Relaxed structures: BNbO4

In BNbO4, every Nb atom was replaced by Sb or Ta. Each began in the structure of BNbO4, and the atoms and the lattice relaxed within its symmetry.

BNbO4 (I41/amd), relaxed in r2SCAN+D3(BJ) (our DFT code):
{"group": "I4_1/amd", "origin": 2, "cell": {"a": 6.222, "c": 5.468}, "sites": [["B", "4a", 0, 0.25, 0.875], ["Nb", "4b", 0, 0.25, 0.375], ["O", "16h", 0, 0.0716, 0.7003]]}

BSbO4 (I41/amd), relaxed in r2SCAN (our DFT code):
{"group": "I4_1/amd", "origin": 2, "cell": {"a": 6.236, "c": 5.545}, "sites": [["B", "4a", 0, 0.25, 0.875], ["O", "16h", 0, 0.0735, 0.6973], ["Sb", "4b", 0, 0.25, 0.375]]}

BSbO4 (I41/amd), relaxed in LDA (Quantum ESPRESSO):
{"group": "I4_1/amd", "origin": 2, "cell": {"a": 6.219, "c": 5.535}, "sites": [["B", "4a", 0, 0.25, 0.875], ["O", "16h", 0, 0.0739, 0.6976], ["Sb", "4b", 0, 0.25, 0.375]]}

BSbO4 (I41/amd), relaxed in r2SCAN+D3(BJ) (our DFT code):
{"group": "I4_1/amd", "origin": 2, "cell": {"a": 6.215, "c": 5.539}, "sites": [["B", "4a", 0, 0.25, 0.875], ["O", "16h", 0, 0.0732, 0.6974], ["Sb", "4b", 0, 0.25, 0.375]]}

BTaO4 (I41/amd), relaxed in r2SCAN+D3(BJ) (our DFT code):
{"group": "I4_1/amd", "origin": 2, "cell": {"a": 6.209, "c": 5.475}, "sites": [["B", "4a", 0, 0.25, 0.875], ["O", "16h", 0, 0.0713, 0.7], ["Ta", "4b", 0, 0.25, 0.375]]}
